Relaxed structures: MgCd

Biaxial strain was applied to MgCd in the (0001) plane. Positive strain is tensile. The atoms and the rest of the lattice relaxed, so that the only stress is the imposed one.

MgCd (P3m1), +1.5% biaxial strain in the (0001) plane, relaxed in PBE (VASP):
{"group": "P3m1", "cell": {"a": 3.273, "c": 14.693}, "sites": [["Cd", "1a", 0, 0, 0.333], ["Cd", "1c", "2/3", "1/3", 0.1638], ["Cd", "1c", "2/3", "1/3", 0.8353], ["Mg", "1a", 0, 0, 0.6704], ["Mg", "1a", 0, 0, 0.9998], ["Mg", "1c", "2/3", "1/3", 0.4977]]}

MgCd (P3m1), +3% biaxial strain in the (0001) plane, relaxed in PBE (VASP):
{"group": "P3m1", "cell": {"a": 3.321, "c": 14.464}, "sites": [["Cd", "1a", 0, 0, 0.3329], ["Cd", "1c", "2/3", "1/3", 0.1644], ["Cd", "1c", "2/3", "1/3", 0.8353], ["Mg", "1a", 0, 0, 0.0001], ["Mg", "1a", 0, 0, 0.6702], ["Mg", "1c", "2/3", "1/3", 0.4971]]}

MgCd (P3m1), +4.5% biaxial strain in the (0001) plane, relaxed in PBE (VASP):
{"group": "P3m1", "cell": {"a": 3.37, "c": 14.32}, "sites": [["Cd", "1a", 0, 0, 0.3325], ["Cd", "1c", "2/3", "1/3", 0.1646], ["Cd", "1c", "2/3", "1/3", 0.8354], ["Mg", "1a", 0, 0, 0.0002], ["Mg", "1a", 0, 0, 0.6706], ["Mg", "1c", "2/3", "1/3", 0.4967]]}

MgCd (P3m1), +4.5% biaxial strain in the (0001) plane, other dimensions held, relaxed in PBE (VASP):
{"group": "P3m1", "cell": {"a": 3.37, "c": 14.857}, "sites": [["Cd", "1a", 0, 0, 0.3323], ["Cd", "1c", "2/3", "1/3", 0.1643], ["Cd", "1c", "2/3", "1/3", 0.8357], ["Mg", "1a", 0, 0, 0.0003], ["Mg", "1a", 0, 0, 0.6706], ["Mg", "1c", "2/3", "1/3", 0.4967]]}
